Relaxed structures: KLaHf2O6

Films of KLaHf2O6 with (100) faces were cut to different thicknesses. Each has the bulk's composition, and bare surfaces. Indices refer to the conventional cell of the ordered crystal (Imm2). The in-plane lattice was held at the bulk's, and all atoms relaxed.

KLaHf2O6 (Imm2), relaxed in PBE:
{"group": "Imm2", "cell": {"a": 5.866, "b": 8.182, "c": 5.83}, "sites": [["Hf", "4d", 0, 0.2488, 0.9981], ["K", "2a", 0, 0, 0.5013], ["La", "2b", 0, 0.5, 0.4796], ["O", "2a", 0, 0, 0.0546], ["O", "2b", 0, 0.5, 0.8947], ["O", "8e", 0.2328, 0.2939, 0.2684]]}

The (100) surface of KLaHf2O6 (Imm2), 5.9 Å film, relaxed in PBE:
20
Lattice="8.1823 0 0 0 5.8302 0 0 0 18.665" pbc="T T F"
O 1.715 1.183 6.927
O 6.467 1.183 6.927
K 4.091 0.001 7.027
O 0 3.393 7.732
La 0 5.743 7.769
Hf 2.011 2.709 8.113
O 4.091 2.742 8.061
Hf 6.172 2.709 8.113
O 2.22 4.744 8.823
O 5.963 4.744 8.823
O 1.871 1.829 9.842
O 6.311 1.829 9.842
Hf 2.08 5.624 10.552
Hf 6.102 5.624 10.552
O 0 5.657 10.604
O 4.091 0.478 10.933
La 4.091 2.828 10.896
K 0 2.916 11.637
O 2.376 4.098 11.738
O 5.806 4.098 11.738

The (100) surface of KLaHf2O6 (Imm2), 8.8 Å film, relaxed in PBE:
30
Lattice="8.1823 0 0 0 5.8302 0 0 0 21.5982" pbc="T T F"
O 1.649 1.137 6.777
O 6.533 1.137 6.777
K 4.091 5.791 7.28
O 4.091 2.819 7.633
O 0 3.516 7.66
La 0 0.076 7.931
Hf 2.03 2.724 7.868
Hf 6.153 2.724 7.868
O 2.375 4.372 9.344
O 5.807 4.372 9.344
O 1.794 1.557 9.399
O 6.388 1.557 9.399
O 4.091 0.638 10.799
K 0 2.986 10.799
La 4.091 3.016 10.799
O 0 5.638 10.799
Hf 2.091 5.807 10.799
Hf 6.091 5.807 10.799
O 1.794 1.557 12.199
O 6.388 1.557 12.199
O 2.375 4.372 12.255
O 5.807 4.372 12.255
La 0 0.076 13.667
Hf 2.03 2.724 13.73
Hf 6.153 2.724 13.73
O 0 3.516 13.939
O 4.091 2.819 13.965
K 4.091 5.791 14.318
O 1.649 1.137 14.821
O 6.533 1.137 14.821

The (100) surface of KLaHf2O6 (Imm2), 11.7 Å film, relaxed in PBE:
40
Lattice="8.1823 0 0 0 5.8302 0 0 0 24.5315" pbc="T T F"
O 1.666 1.093 6.911
O 6.516 1.093 6.911
K 4.091 5.774 7.28
O 4.091 2.84 7.745
O 0 3.432 7.654
Hf 2.013 2.724 7.914
Hf 6.169 2.724 7.914
La 0 5.768 8.017
O 2.271 4.566 9.15
O 5.911 4.566 9.15
O 1.97 1.737 9.601
O 6.212 1.737 9.601
La 4.091 2.979 10.535
O 0 5.673 10.586
Hf 2.069 5.794 10.818
Hf 6.113 5.794 10.818
O 4.091 0.561 10.93
K 0 2.918 10.921
O 2.423 4.094 11.961
O 5.759 4.094 11.961
O 1.668 1.179 12.57
O 6.514 1.179 12.57
K 4.091 0.003 13.61
O 0 3.476 13.602
Hf 2.022 2.879 13.714
Hf 6.16 2.879 13.714
O 4.091 2.758 13.945
La 0 0.064 13.997
O 2.121 4.653 14.93
O 6.061 4.653 14.93
O 1.82 1.651 15.381
O 6.362 1.651 15.381
La 4.091 2.853 16.515
Hf 2.078 5.639 16.617
Hf 6.104 5.639 16.617
O 0 5.755 16.787
O 4.091 0.517 16.877
K 0 2.859 17.252
O 2.425 4.008 17.62
O 5.757 4.008 17.62
